Relaxed structures: Ti2WCo3AlGe2

In Ti2WCo3AlGe2, every Ti atom was replaced by Zr, Mo or Hf. Each began in the structure of Ti2WCo3AlGe2, and the atoms and the lattice relaxed within its symmetry.

Zr2WCo3AlGe2 (Pm), spin-polarized, unstable to distortion according to a learned potential, relaxed in r2SCAN (doubtful):
{"group": "Pm", "cell": {"a": 6.225, "b": 3.837, "c": 6.244, "beta": 116.76}, "sites": [["Al", "1a", 0.3235, 0, 0.6472], ["Co", "1a", 0.2437, 0, 0.9966], ["Co", "1a", 0.7686, 0, 0.7684], ["Co", "1a", 0.9952, 0, 0.2417], ["Ge", "1a", 0.6478, 0, 0.3243], ["Ge", "1b", 0.04, 0.5, 0.0402], ["W", "1b", 0.4272, 0.5, 0.4269], ["Zr", "1b", 0.5725, 0.5, 0.9823], ["Zr", "1b", 0.9815, 0.5, 0.5724]]}

Hf2WCo3AlGe2 (Pm), unstable to distortion according to a learned potential, relaxed in r2SCAN:
{"group": "Pm", "cell": {"a": 6.167, "b": 3.814, "c": 6.182, "beta": 117.22}, "sites": [["Al", "1a", 0.3321, 0, 0.6496], ["Co", "1a", 0.2419, 0, 0.9942], ["Co", "1a", 0.7722, 0, 0.7712], ["Co", "1a", 0.992, 0, 0.2404], ["Ge", "1a", 0.6507, 0, 0.3325], ["Ge", "1b", 0.0295, 0.5, 0.0301], ["Hf", "1b", 0.5719, 0.5, 0.9854], ["Hf", "1b", 0.9861, 0.5, 0.5735], ["W", "1b", 0.4237, 0.5, 0.4231]]}

Hf2WCo3AlGe2 (Pm), held on the lattice of Ti2WCo3AlGe2, relaxed in PBEsol:
{"group": "Pm", "cell": {"a": 6.057, "b": 3.696, "c": 6.08, "beta": 118.72}, "sites": [["Al", "1a", 0.3324, 0, 0.6513], ["Co", "1a", 0.2404, 0, 0.9924], ["Co", "1a", 0.7696, 0, 0.7686], ["Co", "1a", 0.9911, 0, 0.239], ["Ge", "1a", 0.652, 0, 0.3323], ["Ge", "1b", 0.0233, 0.5, 0.0237], ["Hf", "1b", 0.5751, 0.5, 0.9903], ["Hf", "1b", 0.9905, 0.5, 0.577], ["W", "1b", 0.4256, 0.5, 0.4255]]}

Hf2WCo3AlGe2 (Pm), held on the lattice of Ti2WCo3AlGe2, relaxed in r2SCAN:
{"group": "Pm", "cell": {"a": 6.125, "b": 3.675, "c": 6.15, "beta": 118.71}, "sites": [["Al", "1a", 0.333, 0, 0.6501], ["Co", "1a", 0.2413, 0, 0.991], ["Co", "1a", 0.7694, 0, 0.7691], ["Co", "1a", 0.9906, 0, 0.2404], ["Ge", "1a", 0.651, 0, 0.3329], ["Ge", "1b", 0.0239, 0.5, 0.0245], ["Hf", "1b", 0.5765, 0.5, 0.9897], ["Hf", "1b", 0.9907, 0.5, 0.579], ["W", "1b", 0.4235, 0.5, 0.4232]]}
